Relaxed structures: NiO

In NiO, every Ni atom was replaced by Cu, Zn or Sn. Each began in the structure of NiO, and the atoms and the lattice relaxed within its symmetry.

SnO (Fm-3m), unstable to distortion according to a learned potential, relaxed in PBE (VASP):
{"group": "Fm-3m", "cell": {"a": 5.118}, "sites": [["O", "4b", 0, 0, 0.5], ["Sn", "4a", 0, 0, 0]]}
